Relaxed structures: Rh3Co

In Rh3Co, one Rh atom in 18 was replaced by Pt or Au. All runs used one cell of 24 atoms, in which the atoms and the lattice relaxed.

Pt substituting for Rh in Rh3Co (P63/mmc), 1 in 18, spin-polarized, relaxed in r2SCAN:
24
Lattice="5.3484 0 4.3011 -2.6741 4.6218 4.301 -2.6741 -4.6218 4.301" pbc="T T T"
Rh 0.002 -1.553 3.22
Rh -1.355 0.784 3.222
Rh 1.348 0.767 3.221
Rh -2.674 -3.069 5.376
Co 0.002 -3.091 5.365
Rh -1.358 -0.776 5.36
Rh 1.362 -0.777 5.362
Rh 3.997 -0.785 5.379
Co -2.674 1.538 5.376
Co 2.672 1.531 5.388
Rh -0.002 1.554 5.373
Rh -1.323 3.837 5.374
Rh 1.327 -3.854 7.532
Pt 0 -1.552 7.527
Co -2.683 -1.536 7.527
Co 2.683 -1.536 7.527
Rh -3.994 0.784 7.531
Rh -1.358 0.793 7.526
Rh 1.358 0.793 7.528
Co 0 3.081 7.527
Rh 2.673 3.069 7.533
Rh -1.361 -0.777 9.691
Rh 1.358 -0.776 9.694
Rh 0.003 1.554 9.68

Pt substituting for Rh in Rh3Co (P63/mmc), 1 in 18, spin-polarized, relaxed in PBEsol:
24
Lattice="5.306 0 4.2709 -2.6531 4.5951 4.271 -2.6531 -4.5951 4.271" pbc="T T T"
Rh 0.001 -1.549 3.2
Rh -1.343 0.777 3.2
Rh 1.335 0.759 3.2
Co 0 -3.068 5.329
Rh -2.653 -3.046 5.339
Rh -1.347 -0.768 5.323
Rh 1.35 -0.771 5.326
Rh 3.965 -0.779 5.341
Co -2.653 1.532 5.339
Co 2.653 1.527 5.348
Rh -0.002 1.55 5.336
Rh -1.312 3.816 5.336
Rh 1.318 -3.836 7.478
Co -2.66 -1.532 7.474
Pt 0 -1.548 7.474
Co 2.66 -1.532 7.474
Rh -3.963 0.777 7.477
Rh -1.346 0.786 7.474
Rh 1.346 0.786 7.474
Rh 2.652 3.046 7.478
Co 0 3.062 7.474
Rh -1.35 -0.771 9.623
Rh 1.346 -0.768 9.625
Rh 0.002 1.55 9.612

Au substituting for Rh in Rh3Co (P63/mmc), 1 in 18, spin-polarized, relaxed in r2SCAN:
24
Lattice="5.3749 0 4.3105 -2.6872 4.6228 4.3102 -2.6872 -4.6228 4.3102" pbc="T T T"
Rh 0.003 -1.546 3.225
Rh -1.359 0.794 3.222
Rh 1.344 0.756 3.216
Rh -1.373 -0.772 5.348
Rh -2.687 -3.077 5.388
Co 0.004 -3.108 5.357
Rh 1.381 -0.777 5.352
Rh 4.018 -0.796 5.393
Co -2.687 1.53 5.388
Rh -0.001 1.544 5.383
Co 2.683 1.515 5.419
Rh -1.331 3.827 5.383
Co -2.71 -1.53 7.545
Au 0 -1.546 7.543
Co 2.71 -1.53 7.541
Rh -1.371 0.814 7.537
Rh 1.371 0.814 7.549
Co 0 3.087 7.543
Rh 1.343 -3.866 7.56
Rh -4.015 0.794 7.554
Rh 2.685 3.077 7.551
Rh -1.381 -0.777 9.734
Rh 1.373 -0.772 9.738
Rh 0.001 1.544 9.703

Au substituting for Rh in Rh3Co (P63/mmc), 1 in 18, spin-polarized, relaxed in PBEsol:
24
Lattice="5.3167 0 4.2819 -2.6581 4.6007 4.2816 -2.6581 -4.6007 4.2816" pbc="T T T"
Rh 0.003 -1.551 3.207
Rh 1.328 0.742 3.198
Rh -1.343 0.783 3.202
Co 0.002 -3.082 5.323
Rh -1.355 -0.762 5.315
Rh 1.363 -0.766 5.32
Rh 0.002 1.55 5.348
Rh -1.317 3.814 5.346
Rh -2.658 -3.046 5.352
Rh 3.976 -0.786 5.358
Co -2.658 1.532 5.352
Co 2.657 1.519 5.381
Rh 1.331 -3.858 7.507
Au 0 -1.552 7.493
Co -2.68 -1.532 7.495
Co 2.681 -1.532 7.491
Rh -3.973 0.783 7.502
Rh -1.352 0.804 7.489
Rh 1.353 0.804 7.497
Rh 2.656 3.049 7.497
Co 0 3.065 7.493
Rh -0.001 1.55 9.638
Rh -1.362 -0.766 9.665
Rh 1.356 -0.762 9.671
